Orthorhombic PdNi6AuIn4 from first principles

The starting structure is that of NiIn (P6/mmm), with 1/6 of the In replaced by Pd and 1/6 of the In replaced by Au in one ordered arrangement.

The geometry is from PBE (420 eV cutoff) under symmetry constraints. Values from the machine-learned potential SevenNet-0 follow a separate relaxation.

Computing times, on virtual CPUs of a shared Intel Xeon (Granite Rapids) server
Method | k-points | One run
PBE | 8×7×4 | 3.4 min on 2 CPUs
r2SCAN | 8×7×4 | 5.5 min on 1 CPU
SevenNet-0 | n/a | under 1 s on 1 CPU
One run is the wall time to compute the 12-atom cell from scratch, at fixed geometry with those k-points, plus any analysis of its bands, orbitals and charges, which differs between methods.

A machine-learned potential finds that this structure, once disturbed, distorts and gains at least 11 meV per atom. The density of states is a broadened average over interpolated bands, and can be 20% or more from the value at the Fermi level itself. The properties listed below are for a state with no moment on Ni. The k-mesh alone can make changes of about 3% in the density of states, so its trend here is hardly resolved.

data_PdNi6AuIn4
_symmetry_space_group_name_H-M 'Pmm2'
_symmetry_Int_Tables_number 25
_cell_length_a 4.419
_cell_length_b 5.192
_cell_length_c 8.88
_cell_angle_alpha 90
_cell_angle_beta 90
_cell_angle_gamma 90
loop_
_atom_site_label
_atom_site_fract_x
_atom_site_fract_y
_atom_site_fract_z
Ni1 0 0.5 0.9951
Ni2 0 0.2475 0.7463
Ni3 0 0 0.505
Ni4 0 0.2498 0.2534
Pd1 0 0.5 0.501
In1 0.5 0.5 0.8059
In2 0 0 0.0001
In3 0.5 0.5 0.1694
In4 0.5 0 0.353
Au1 0.5 0 0.6712

At 0 K, SevenNet-0 finds it unstable, with imaginary vibration at the zone centre (down to 46i cm⁻¹).

Method | Formation energy (eV/atom) | Volume per atom (Å³) | Density of states within 0.4 eV of E_F (states/eV per atom)
PBE | −0.056 | 16.98 | 0.76
SevenNet-0 | −0.078 | 16.65 | n/a

It has no band gap in PBE, and the states at the Fermi level are mainly Ni d.